Relaxed structures: Au2Ga2Te3Se

Biaxial strain was applied to Au2Ga2Te3Se in the (001) plane. Positive strain is tensile. Indices refer to the conventional cell of the ordered crystal (C2). On the tetragonal axes of the simpler crystal in which Se and Te aren't told apart, (001) is of the type {101}. The atoms and the rest of the lattice relaxed, so that the only stress is the imposed one.

Au2Ga2Te3Se (C2), relaxed in N12 (VASP):
{"group": "C2", "cell": {"a": 13.434, "b": 6.172, "c": 6.144, "beta": 116.7}, "sites": [["Au", "4c", 0.1233, 0.884, 0.873], ["Ga", "4c", 0.1201, 0.3639, 0.3837], ["Se", "2b", 0, 0.1401, 0.5], ["Te", "2a", 0, 0.6092, 0], ["Te", "4c", 0.2489, 0.6274, 0.7376]]}

Au2Ga2Te3Se (C2), relaxed in r2SCAN+D3(BJ) (our DFT code):
{"group": "C2", "cell": {"a": 13.361, "b": 6.158, "c": 6.132, "beta": 116.76}, "sites": [["Au", "4c", 0.1225, 0.8864, 0.8743], ["Ga", "4c", 0.1202, 0.3626, 0.3843], ["Se", "2b", 0, 0.1394, 0.5], ["Te", "2a", 0, 0.6063, 0], ["Te", "4c", 0.2479, 0.6281, 0.7359]]}

Au2Ga2Te3Se (C2), -1.2% biaxial strain in the (001) plane, relaxed in r2SCAN (our DFT code):
{"group": "C2", "cell": {"a": 13.285, "b": 6.119, "c": 6.237, "beta": 116.62}, "sites": [["Au", "4c", 0.1231, 0.1402, 0.3764], ["Ga", "4c", 0.1197, 0.6123, 0.8829], ["Se", "2a", 0, 0.3863, 0], ["Te", "2b", 0, 0.8549, 0.5], ["Te", "4c", 0.247, 0.8768, 0.2344]]}

Au2Ga2Te3Se (C2), -1.2% biaxial strain in the (001) plane, relaxed in PBEsol (our DFT code):
{"group": "C2", "cell": {"a": 13.261, "b": 6.052, "c": 6.186, "beta": 116.36}, "sites": [["Au", "4c", 0.1211, 0.1401, 0.3658], ["Ga", "4c", 0.1204, 0.6138, 0.8819], ["Se", "2a", 0, 0.3845, 0], ["Te", "2b", 0, 0.8608, 0.5], ["Te", "4c", 0.2487, 0.8735, 0.2407]]}

Au2Ga2Te3Se (C2), -1.2% biaxial strain in the (001) plane, relaxed in r2SCAN+D3(BJ) (our DFT code):
{"group": "C2", "cell": {"a": 13.204, "b": 6.084, "c": 6.206, "beta": 116.64}, "sites": [["Au", "4c", 0.1225, 0.1421, 0.3785], ["Ga", "4c", 0.1198, 0.6113, 0.8836], ["Se", "2a", 0, 0.3846, 0], ["Te", "2b", 0, 0.8528, 0.5], ["Te", "4c", 0.246, 0.8779, 0.2333]]}

Au2Ga2Te3Se (C2), -2.4% biaxial strain in the (001) plane, relaxed in r2SCAN (our DFT code):
{"group": "C2", "cell": {"a": 13.123, "b": 6.045, "c": 6.31, "beta": 116.44}, "sites": [["Au", "4c", 0.1232, 0.1441, 0.3731], ["Ga", "4c", 0.1193, 0.6129, 0.8806], ["Se", "2a", 0, 0.3847, 0], ["Te", "2b", 0, 0.8546, 0.5], ["Te", "4c", 0.247, 0.8733, 0.234]]}

Au2Ga2Te3Se (C2), -2.4% biaxial strain in the (001) plane, relaxed in PBEsol (our DFT code):
{"group": "C2", "cell": {"a": 13.099, "b": 5.978, "c": 6.262, "beta": 116.21}, "sites": [["Au", "4c", 0.1214, 0.1426, 0.3626], ["Ga", "4c", 0.1199, 0.6151, 0.8796], ["Se", "2a", 0, 0.3841, 0], ["Te", "2b", 0, 0.8612, 0.5], ["Te", "4c", 0.2491, 0.8696, 0.2405]]}

Au2Ga2Te3Se (C2), -2.4% biaxial strain in the (001) plane, relaxed in r2SCAN+D3(BJ) (our DFT code):
{"group": "C2", "cell": {"a": 13.043, "b": 6.01, "c": 6.28, "beta": 116.55}, "sites": [["Au", "4c", 0.1226, 0.1478, 0.3837], ["Ga", "4c", 0.1193, 0.6098, 0.883], ["Se", "2a", 0, 0.3791, 0], ["Te", "2b", 0, 0.8489, 0.5], ["Te", "4c", 0.2439, 0.8783, 0.2304]]}

Au2Ga2Te3Se (C2), -3.6% biaxial strain in the (001) plane, relaxed in r2SCAN (our DFT code):
{"group": "C2", "cell": {"a": 12.965, "b": 5.971, "c": 6.382, "beta": 116.36}, "sites": [["Au", "4c", 0.1236, 0.1493, 0.3776], ["Ga", "4c", 0.1186, 0.6119, 0.8798], ["Se", "2a", 0, 0.3801, 0], ["Te", "2b", 0, 0.8513, 0.5], ["Te", "4c", 0.2452, 0.8731, 0.2313]]}

Au2Ga2Te3Se (C2), -3.6% biaxial strain in the (001) plane, relaxed in PBEsol (our DFT code):
{"group": "C2", "cell": {"a": 12.94, "b": 5.905, "c": 6.328, "beta": 115.92}, "sites": [["Au", "4c", 0.1211, 0.1428, 0.3512], ["Ga", "4c", 0.1201, 0.619, 0.8759], ["Se", "2a", 0, 0.3884, 0], ["Te", "2b", 0, 0.8651, 0.5], ["Te", "4c", 0.2485, 0.3615, 0.7571]]}

Au2Ga2Te3Se (C2), -3.6% biaxial strain in the (001) plane, relaxed in N12 (VASP):
{"group": "C2", "cell": {"a": 12.954, "b": 5.951, "c": 6.354, "beta": 116.3}, "sites": [["Au", "4c", 0.1232, 0.1446, 0.3699], ["Ga", "4c", 0.119, 0.6151, 0.8796], ["Se", "2a", 0, 0.3836, 0], ["Te", "2b", 0, 0.8558, 0.5], ["Te", "4c", 0.2479, 0.8706, 0.2351]]}

Au2Ga2Te3Se (C2), -3.6% biaxial strain in the (001) plane, relaxed in r2SCAN+D3(BJ) (our DFT code):
{"group": "C2", "cell": {"a": 12.886, "b": 5.937, "c": 6.352, "beta": 116.47}, "sites": [["Au", "4c", 0.1227, 0.1536, 0.3897], ["Ga", "4c", 0.1187, 0.6081, 0.8829], ["Se", "2a", 0, 0.3731, 0], ["Te", "2b", 0, 0.8445, 0.5], ["Te", "4c", 0.2414, 0.8795, 0.2272]]}

Au2Ga2Te3Se (C2), -3.6% biaxial strain in the (001) plane, other dimensions held, relaxed in r2SCAN (our DFT code):
{"group": "C2", "cell": {"a": 12.962, "b": 5.971, "c": 6.122, "beta": 115.93}, "sites": [["Au", "4c", 0.1211, 0.1456, 0.3689], ["Ga", "4c", 0.1201, 0.6127, 0.8802], ["Se", "2a", 0, 0.3862, 0], ["Te", "2b", 0, 0.8534, 0.5], ["Te", "4c", 0.2466, 0.8719, 0.2346]]}

Au2Ga2Te3Se (C2), -3.6% biaxial strain in the (001) plane, other dimensions held, relaxed in PBEsol (our DFT code):
{"group": "C2", "cell": {"a": 12.939, "b": 5.905, "c": 6.069, "beta": 115.66}, "sites": [["Au", "4c", 0.1202, 0.145, 0.365], ["Ga", "4c", 0.1204, 0.6137, 0.8805], ["Se", "2a", 0, 0.3839, 0], ["Te", "2b", 0, 0.857, 0.5], ["Te", "4c", 0.2476, 0.8708, 0.239]]}

Au2Ga2Te3Se (C2), -3.6% biaxial strain in the (001) plane, other dimensions held, relaxed in r2SCAN+D3(BJ) (our DFT code):
{"group": "C2", "cell": {"a": 12.882, "b": 5.937, "c": 6.088, "beta": 115.93}, "sites": [["Au", "4c", 0.1104, 0.1625, 0.4532], ["Ga", "4c", 0.1253, 0.5963, 0.9155], ["Se", "2a", 0, 0.3495, 0], ["Te", "2b", 0, 0.8043, 0.5], ["Te", "4c", 0.2301, 0.9143, 0.2232]]}
